Relaxed structures: Y2ScInN4

One point defect at a time was put into Y2ScInN4: In vacancy; Cu interstitial. The perfect cell has 32 atoms. Its lattice was held, and the atoms relaxed.

A neutral In vacancy in Y2ScInN4 (C2/m), 32-atom cell, spin-polarized, relaxed in PBEsol:
{"group": "P-1", "cell": {"a": 7.416, "b": 7.455, "c": 8.78, "alpha": 90.99, "beta": 114.28, "gamma": 106.85}, "sites": [["In", "1a", 0, 0, 0], ["In", "2i", 0.4896, 0.7417, 0.7436], ["N", "2i", 0.0599, 0.2013, 0.6125], ["N", "2i", 0.0604, 0.7181, 0.1047], ["N", "2i", 0.1874, 0.1529, 0.2832], ["N", "2i", 0.1975, 0.6529, 0.8027], ["N", "2i", 0.3107, 0.0979, 0.9667], ["N", "2i", 0.3287, 0.6074, 0.4602], ["N", "2i", 0.4358, 0.028, 0.644], ["N", "2i", 0.4443, 0.5331, 0.1496], ["Sc", "2i", 0.2448, 0.3738, 0.8725], ["Sc", "2i", 0.2483, 0.8708, 0.3769], ["Y", "2i", 0.1245, 0.9224, 0.6842], ["Y", "2i", 0.1249, 0.4405, 0.1907], ["Y", "2i", 0.3617, 0.3178, 0.5622], ["Y", "2i", 0.3796, 0.817, 0.0695]]}

A neutral Cu interstitial in Y2ScInN4 (C2/m), 32-atom cell, relaxed in PBEsol:
33
Lattice="0.9259 -5.0196 5.3801 -4.8821 1.6732 5.3805 -6.7338 -1.6732 -5.3797" pbc="T T T"
N -5.576 -1.693 -3.908
Y -7.681 -1.673 -2.759
N -6.846 -3.276 -1.359
N -3.778 -1.702 -1.266
Sc -2.977 -3.418 0.031
Sc -8.761 -3.267 -0.02
In -5.77 -1.587 0.002
Sc -8.571 -0.03 0.037
Sc -2.864 -0.05 -0.02
In -6.012 -4.552 0.106
N -7.81 -5.002 1.289
N -7.785 -1.704 1.298
N -2.036 -1.718 1.32
N -4.781 -0.036 1.31
N -4.792 -3.31 1.368
Y -3.856 -5.036 2.722
Y -6.831 -3.353 2.745
Y -1.011 -3.391 2.748
Y -9.678 -1.696 2.724
Y -3.872 -1.68 2.725
Y -6.794 -0.03 2.695
N -5.919 -1.765 4.045
N -5.854 -5.034 4.065
N -8.704 -3.404 4.135
N -2.866 -3.35 4.113
N -2.853 0.01 4.087
Cu -10.14 -5.025 5.106
In -4.85 -3.456 5.384
In -5.118 -0.464 5.495
N -6.848 -3.36 6.688
N -3.875 -1.722 6.717
Y -2.93 -3.379 7.961
N -4.969 -3.389 9.383
